Relaxed structures from a DFT study of interstitial As in AlN (P63mc)

They can include metastable forms, forms that only their symmetry keeps from distorting, and reference structures, such as a clean host or a free molecule. Many lattices were held, and may come from another functional.

A supercell with the defect (36 Al, 1 As and 36 N atoms, charge -1), relaxed in r2SCAN:
73
Lattice="9.3154 0 0 4.6577 8.0673 0 0 0 9.952" pbc="T T T"
Al 6.183 1.792 0.016
Al 4.643 4.459 0.016
Al 10.871 4.495 0.032
Al 9.328 7.167 0.032
Al 12.401 7.16 0.022
Al 7.77 4.486 0.07
Al 1.453 0.838 1.67
N 3.138 1.811 1.732
N 9.172 1.839 1.651
N 6.179 7.022 1.651
N 6.172 1.794 1.894
N 4.64 4.447 1.894
N 10.864 4.472 1.928
N 9.306 7.171 1.928
N 12.414 7.167 1.912
N 7.765 4.482 1.953
Al 7.757 0.922 2.443
Al 4.676 6.257 2.443
Al 4.618 0.905 2.49
Al 3.093 3.547 2.49
Al 9.324 3.52 2.497
Al 6.207 3.584 2.491
Al 7.711 6.314 2.496
Al 10.869 6.275 2.52
As 1.792 1.037 3.872
N 7.747 0.955 4.334
N 4.7 6.233 4.334
N 4.787 0.918 4.396
N 6.239 3.603 4.395
N 9.317 3.614 4.423
N 3.188 3.688 4.396
N 7.787 6.264 4.422
N 10.916 6.303 4.403
Al 12.524 7.231 4.949
Al 6.261 1.816 4.968
Al 4.704 4.515 4.968
Al 7.785 4.495 4.98
Al 10.898 4.501 4.967
Al 9.347 7.188 4.967
Al 3.399 1.963 5.069
Al 9.137 1.893 5.159
Al 6.207 6.968 5.159
N 0.897 0.519 5.436
N 3.114 1.798 6.919
N 6.181 1.803 6.863
N 4.653 4.451 6.863
N 7.76 4.48 6.867
N 10.872 4.499 6.868
N 9.333 7.165 6.868
N 12.435 7.179 6.856
N 9.166 1.917 7.136
N 6.244 6.979 7.135
Al 1.461 0.844 7.212
Al 4.663 0.877 7.463
Al 7.689 0.886 7.494
Al 3.091 3.6 7.463
Al 6.221 3.592 7.472
Al 9.308 3.682 7.519
Al 4.612 6.217 7.494
Al 7.843 6.22 7.519
Al 10.89 6.288 7.459
N 4.671 0.875 9.332
N 7.675 0.853 9.35
N 3.093 3.609 9.332
N 4.576 6.222 9.349
N 1.525 0.881 9.443
N 6.22 3.592 9.373
N 9.321 3.676 9.377
N 7.843 6.236 9.377
N 10.869 6.276 9.368
Al 9.212 1.846 9.729
Al 6.204 7.055 9.729
Al 3.137 1.811 9.82

A supercell with the defect (96 Al, 1 As and 96 N atoms, charge -1), relaxed in r2SCAN:
193
Lattice="12.4205 0 0 6.2102 10.7565 0 0 0 14.928" pbc="T T T"
Al 6.209 1.791 -0.001
Al 4.655 4.482 -0.001
Al 7.761 4.481 0.008
Al 10.869 4.486 0.007
Al 9.319 7.17 0.007
Al 12.423 7.172 0.017
Al 15.524 7.172 0.015
Al 13.973 9.858 0.015
N 12.308 1.834 1.703
N 7.743 9.742 1.703
Al 1.484 0.857 1.826
N 3.148 1.817 1.768
N 6.206 1.795 1.891
N 9.289 1.803 1.869
N 4.657 4.478 1.891
N 7.764 4.482 1.902
N 10.874 4.482 1.904
N 13.968 4.468 1.904
N 6.206 7.143 1.869
N 9.319 7.176 1.904
N 12.426 7.174 1.911
N 15.527 7.176 1.912
N 10.853 9.862 1.904
N 13.978 9.859 1.912
N 17.09 9.867 1.875
Al 4.646 0.903 2.491
Al 7.76 0.902 2.485
Al 10.852 0.918 2.456
Al 12.423 3.542 2.506
Al 3.105 3.572 2.491
Al 6.211 3.586 2.489
Al 9.32 3.587 2.488
Al 4.66 6.269 2.485
Al 7.766 6.278 2.488
Al 10.871 6.277 2.493
Al 13.977 6.27 2.503
Al 6.221 8.94 2.456
Al 9.279 8.988 2.506
Al 12.418 8.97 2.502
Al 15.55 8.978 2.516
As 1.759 1.015 4.026
N 10.776 0.965 4.332
N 6.224 8.85 4.331
N 4.803 0.915 4.393
N 7.783 0.9 4.379
N 6.234 3.599 4.398
N 9.316 3.606 4.396
N 12.388 3.633 4.419
N 3.194 3.702 4.394
N 4.671 6.291 4.379
N 7.781 6.266 4.395
N 10.889 6.287 4.387
N 13.992 6.287 4.399
N 9.341 8.911 4.419
N 12.441 8.974 4.399
N 15.594 9.004 4.412
Al 6.293 1.806 4.993
Al 9.283 1.81 4.977
Al 4.71 4.547 4.993
Al 7.777 4.49 4.988
Al 10.856 4.523 4.996
Al 13.986 4.479 4.989
Al 6.209 7.134 4.977
Al 9.345 7.14 4.996
Al 12.437 7.181 4.979
Al 15.553 7.203 4.971
Al 10.872 9.873 4.989
Al 14.015 9.867 4.971
Al 17.246 9.957 4.998
Al 3.433 1.982 5.091
Al 12.186 1.904 5.17
Al 7.742 9.601 5.17
N 0.719 0.416 5.458
N 3.118 1.8 6.917
N 6.203 1.794 6.894
N 9.277 1.801 6.885
N 4.655 4.475 6.894
N 7.759 4.48 6.887
N 10.848 4.523 6.894
N 13.973 4.499 6.898
N 6.199 7.134 6.885
N 9.341 7.133 6.894
N 12.432 7.177 6.883
N 15.54 7.18 6.876
N 10.883 9.851 6.898
N 13.988 9.868 6.876
N 17.111 9.879 6.916
N 12.251 1.958 7.096
N 7.821 9.631 7.096
Al 1.435 0.829 7.243
Al 4.651 0.881 7.498
Al 7.75 0.896 7.476
Al 10.814 0.916 7.54
Al 3.089 3.587 7.498
Al 6.211 3.586 7.476
Al 9.317 3.593 7.474
Al 4.651 6.264 7.476
Al 7.77 6.273 7.474
Al 10.883 6.283 7.484
Al 13.989 6.293 7.464
Al 6.2 8.908 7.54
Al 12.445 8.968 7.464
Al 15.546 8.976 7.45
Al 12.395 3.685 7.555
Al 9.389 8.892 7.555
N 1.533 0.885 9.303
N 4.656 0.891 9.387
N 7.752 0.896 9.372
N 10.83 0.889 9.425
N 3.099 3.587 9.387
N 6.21 3.585 9.371
N 9.314 3.591 9.373
N 12.42 3.639 9.441
N 4.651 6.266 9.372
N 7.767 6.271 9.373
N 10.879 6.281 9.38
N 13.98 6.289 9.365
N 6.185 8.935 9.425
N 9.361 8.937 9.441
N 12.436 8.963 9.364
N 15.52 8.961 9.356
Al 3.067 1.771 9.918
Al 12.424 1.796 9.898
Al 7.767 9.861 9.898
Al 6.204 1.794 9.956
Al 9.292 1.802 9.968
Al 4.656 4.476 9.956
Al 7.76 4.48 9.958
Al 10.854 4.498 9.977
Al 13.982 4.507 9.97
Al 6.207 7.146 9.968
Al 9.322 7.151 9.977
Al 12.428 7.176 9.963
Al 15.527 7.177 9.955
Al 17.06 9.85 9.962
Al 10.894 9.855 9.97
Al 13.979 9.858 9.955
N 3.093 1.786 11.846
N 6.209 1.797 11.847
N 12.416 1.793 11.841
N 4.66 4.479 11.847
N 17.057 9.848 11.842
N 7.761 9.856 11.841
N 9.29 1.804 11.853
N 7.757 4.478 11.854
N 10.848 4.492 11.861
N 13.98 4.501 11.852
N 6.208 7.143 11.853
N 9.314 7.149 11.861
N 12.421 7.171 11.863
N 15.523 7.171 11.854
N 10.888 9.857 11.852
N 13.972 9.858 11.854
Al 1.541 0.89 12.42
Al 4.662 0.891 12.412
Al 7.753 0.894 12.443
Al 10.845 0.89 12.385
Al 3.103 3.593 12.412
Al 6.208 3.585 12.441
Al 9.307 3.59 12.448
Al 12.418 3.604 12.392
Al 4.65 6.268 12.443
Al 7.763 6.266 12.448
Al 6.193 8.948 12.385
Al 9.33 8.952 12.392
Al 15.519 8.96 12.449
Al 10.869 6.275 12.459
Al 13.975 6.281 12.456
Al 12.427 8.963 12.456
N 4.677 0.884 14.298
N 7.751 0.89 14.335
N 10.822 0.879 14.267
N 3.104 3.609 14.298
N 6.209 3.585 14.336
N 9.314 3.59 14.339
N 12.416 3.625 14.278
N 4.646 6.269 14.335
N 7.766 6.272 14.339
N 6.172 8.933 14.267
N 9.347 8.94 14.278
N 15.515 8.958 14.341
N 1.54 0.89 14.38
N 10.873 6.278 14.352
N 13.973 6.278 14.352
N 12.423 8.963 14.352
Al 3.161 1.825 14.833
Al 12.329 1.837 14.787
Al 7.755 9.759 14.786
Al 9.299 1.792 14.912
Al 13.967 4.479 14.925
Al 6.201 7.157 14.912
Al 10.863 9.857 14.925
Al 17.074 9.858 14.903

A supercell with the defect (36 Al, 1 As and 36 N atoms, charge -1), relaxed in HSE06 with r2SCAN's correction to the forces for the k-mesh:
73
Lattice="9.3133 0 0 4.6567 8.0656 0 0 0 9.9491" pbc="T T T"
Al 6.181 1.791 0.021
Al 4.64 4.458 0.02
Al 10.867 4.492 0.032
Al 9.323 7.165 0.032
Al 12.396 7.157 0.024
Al 7.768 4.485 0.074
N 9.165 1.835 1.646
N 6.173 7.018 1.646
Al 1.449 0.836 1.654
N 3.138 1.811 1.725
N 6.169 1.792 1.898
N 4.636 4.445 1.898
N 10.859 4.469 1.928
N 9.3 7.169 1.928
N 12.407 7.163 1.914
N 7.765 4.482 1.957
Al 7.754 0.919 2.443
Al 4.673 6.255 2.443
Al 4.611 0.903 2.492
Al 3.088 3.541 2.492
Al 9.324 3.512 2.498
Al 6.205 3.583 2.492
Al 7.704 6.319 2.498
Al 10.861 6.271 2.518
As 1.816 1.051 3.846
N 7.752 0.95 4.337
N 4.698 6.24 4.337
N 4.794 0.918 4.399
N 6.238 3.603 4.395
N 9.316 3.606 4.426
N 3.191 3.694 4.399
N 7.78 6.267 4.425
N 10.907 6.298 4.401
Al 12.51 7.223 4.946
Al 6.266 1.817 4.968
Al 4.706 4.519 4.968
Al 7.784 4.495 4.977
Al 10.895 4.496 4.966
Al 9.341 7.188 4.966
Al 3.408 1.968 5.071
Al 9.136 1.887 5.164
Al 6.201 6.97 5.164
N 0.941 0.545 5.416
N 3.12 1.801 6.92
N 6.183 1.804 6.862
N 4.654 4.452 6.862
N 7.757 4.478 6.865
N 10.868 4.497 6.866
N 9.329 7.163 6.866
N 12.429 7.175 6.852
N 9.166 1.91 7.134
N 6.238 6.982 7.133
Al 1.467 0.847 7.205
Al 4.666 0.877 7.461
Al 7.687 0.883 7.493
Al 3.093 3.603 7.461
Al 6.22 3.591 7.473
Al 9.305 3.679 7.515
Al 4.608 6.216 7.493
Al 7.838 6.219 7.515
Al 10.885 6.285 7.458
N 4.671 0.874 9.329
N 7.671 0.851 9.347
N 3.092 3.61 9.329
N 4.572 6.22 9.347
N 1.525 0.881 9.44
N 6.217 3.591 9.374
N 9.317 3.674 9.372
N 7.839 6.233 9.372
N 10.864 6.274 9.366
Al 9.206 1.845 9.721
Al 6.2 7.051 9.722
Al 3.138 1.812 9.812

A supercell with the defect (36 Al, 1 As and 36 N atoms, charge -1), relaxed in PBEsol with r2SCAN's correction to the forces for the k-mesh:
73
Lattice="9.3391 0 0 4.6695 8.0879 0 0 0 9.9644" pbc="T T T"
Al 6.197 1.795 0.025
Al 4.652 4.47 0.025
Al 10.898 4.506 0.036
Al 9.351 7.186 0.036
Al 12.428 7.176 0.028
Al 7.79 4.498 0.08
Al 1.443 0.832 1.623
N 9.184 1.841 1.631
N 6.188 7.03 1.632
N 3.139 1.811 1.719
N 6.18 1.794 1.908
N 4.644 4.454 1.908
N 10.888 4.48 1.935
N 9.325 7.188 1.935
N 12.441 7.182 1.923
N 7.787 4.495 1.969
Al 7.776 0.922 2.446
Al 4.687 6.273 2.446
Al 4.613 0.905 2.5
Al 3.09 3.543 2.5
Al 9.353 3.514 2.503
Al 6.221 3.592 2.496
Al 7.72 6.341 2.502
Al 10.89 6.287 2.522
As 1.823 1.056 3.823
N 7.782 0.954 4.345
N 4.716 6.264 4.345
N 4.805 0.919 4.411
N 6.256 3.613 4.401
N 9.345 3.616 4.435
N 3.198 3.703 4.411
N 7.803 6.288 4.433
N 10.94 6.317 4.409
Al 12.544 7.243 4.95
Al 6.285 1.823 4.974
Al 4.721 4.532 4.974
Al 7.805 4.508 4.981
Al 10.926 4.51 4.973
Al 9.369 7.207 4.973
Al 3.409 1.969 5.087
Al 9.167 1.895 5.179
Al 6.224 6.994 5.178
N 0.969 0.562 5.439
N 3.131 1.807 6.945
N 6.201 1.811 6.872
N 4.669 4.464 6.872
N 7.778 4.49 6.872
N 10.899 4.51 6.876
N 9.356 7.183 6.876
N 12.461 7.194 6.858
Al 1.478 0.853 7.243
N 9.192 1.913 7.162
N 6.253 7.003 7.161
Al 4.684 0.879 7.472
Al 7.703 0.88 7.502
Al 3.103 3.617 7.472
Al 6.238 3.602 7.486
Al 9.332 3.695 7.525
Al 4.614 6.232 7.501
Al 7.866 6.234 7.525
Al 10.916 6.302 7.472
N 4.687 0.874 9.345
N 3.1 3.623 9.345
N 7.685 0.848 9.361
N 1.527 0.883 9.441
N 6.236 3.602 9.393
N 9.344 3.692 9.387
N 4.576 6.233 9.36
N 7.868 6.248 9.387
N 10.894 6.291 9.383
Al 9.223 1.854 9.712
Al 6.217 7.061 9.712
Al 3.149 1.818 9.814
